Computed properties of Sr3Ca3SnS8 (R-3m)

The starting structure is a calculated one from the Alexandria database (agm004687493).

Method
The geometry is from r2SCAN (our DFT code, 500 eV cutoff) under symmetry constraints. Single-point runs followed with the hybrid HSE06 (our DFT code). Values from PBEsol (our DFT code) follow a separate relaxation.

Computing times, on virtual CPUs of a shared AMD EPYC server
Method | k-points | One run
r2SCAN (our DFT code) | 4×4×4 | 55 s on 1 CPU
PBEsol (our DFT code) | 4×4×4 | 36 s on 1 CPU
r2SCAN+D3(BJ)-ATM (our DFT code) | 4×4×4 | 54 s on 1 CPU
OFR2 (VASP) | 4×4×4 | not given
HSE06 (our DFT code) | 2×2×2 | 69 s on 1 CPU
One run is the wall time to compute the 15-atom cell from scratch, at fixed geometry with those k-points, plus any analysis of its bands, orbitals and charges, which differs between methods.

The formation energy's elemental references include the S8 molecule.

Structure
The crystal is trigonal (R-3m). Its primitive cell in fractional coordinates:
a, b, c = 8.3, 8.3, 8.3 Å; α, β, γ = 58.98°, 58.98°, 58.98°
S 0.2545 0.2545 0.2545
S 0.7455 0.7455 0.7455
S 0.2247 0.7663 0.2247
S 0.7753 0.2337 0.7753
S 0.2247 0.2247 0.7663
S 0.7753 0.7753 0.2337
S 0.7663 0.2247 0.2247
S 0.2337 0.7753 0.7753
Ca 0.5 0.5 0
Ca 0 0.5 0.5
Ca 0.5 0 0.5
Sr 0 0 0.5
Sr 0.5 0 0
Sr 0 0.5 0
Sn 0 0 0

Properties
Property | Method and value
Band gap (eV) | r2SCAN gives 1.51, HSE06 gives 2.11, PBEsol gives 1.09
Formation energy (eV/atom) | r2SCAN gives −2.072, PBEsol gives −1.842
Volume per atom (Å³) | r2SCAN gives 26.33, PBEsol gives 25.54
Mean static permittivity | r2SCAN gives 10.2
Bulk modulus (GPa) | PBEsol gives 50

In r2SCAN the gap is direct; the valence edge is mainly S p; the conduction edge is mainly S p and Sn s. The hybrid MN12-SX in the program VASP has no result, as it failed a test of convergence.

Stability
At 0 K, r2SCAN finds no imaginary vibration at the zone centre.